TaNbW12 (Cmmm)

TaNbW12 was modelled from TaW6 (I4/mmm; itself made from W by substitution) by replacing 50% of the Ta by Nb in an ordered pattern.

The geometry is from PBE (GPAW, 500 eV cutoff) under symmetry constraints. Values from the machine-learned potential PET-MAD-S 1.6 and AM05 (VASP) follow a separate relaxation.

Computing times, on virtual CPUs of a shared server
Method | k-points | One run
PBE (GPAW) | 7×7×7 | 5.6 min on 8 CPUs
AM05 (VASP) | 7×7×7 | not given
r2SCAN (VASP) | 7×7×7 | not given
PET-MAD-S 1.6 | n/a | under 1 s on 1 CPU
One run is the wall time to compute the 14-atom cell from scratch, at fixed geometry with those k-points, plus any analysis of its bands, orbitals and charges, which differs between methods.

The density of states is a broadened average over interpolated bands, and can be 20% or more from the value at the Fermi level itself.

data_TaNbW12
_symmetry_space_group_name_H-M 'Cmmm'
_symmetry_Int_Tables_number 65
_cell_length_a 4.521
_cell_length_b 22.428
_cell_length_c 4.52
_cell_angle_alpha 90
_cell_angle_beta 90
_cell_angle_gamma 90
loop_
_atom_site_label
_atom_site_fract_x
_atom_site_fract_y
_atom_site_fract_z
Nb1 0 0.5 0
Ta1 0 0 0.5
W1 0 0.3565 0
W2 0 0.1433 0.5
W3 0 0.4262 0.5
W4 0 0.0737 0
W5 0 0.2151 0
W6 0 0.2849 0.5

Property | Method and value
Formation energy (eV/atom) | PBE gives −0.044, PET-MAD-S 1.6 gives −0.026, AM05 gives −0.040
Volume per atom (Å³) | PBE gives 16.37, PET-MAD-S 1.6 gives 16.21, AM05 gives 15.72
Bulk modulus (GPa) | PET-MAD-S 1.6 gives 217
Density of states within 0.4 eV of E_F (states/eV per atom) | PBE gives 0.42, AM05 gives 0.41

It has no band gap in PBE, and the states at the Fermi level are mainly W d. The tight-binding model GFN1-xTB disagrees on the bulk modulus, giving 300 GPa.

At 0 K, PET-MAD-S 1.6 finds no imaginary vibration in a supercell of 56 atoms.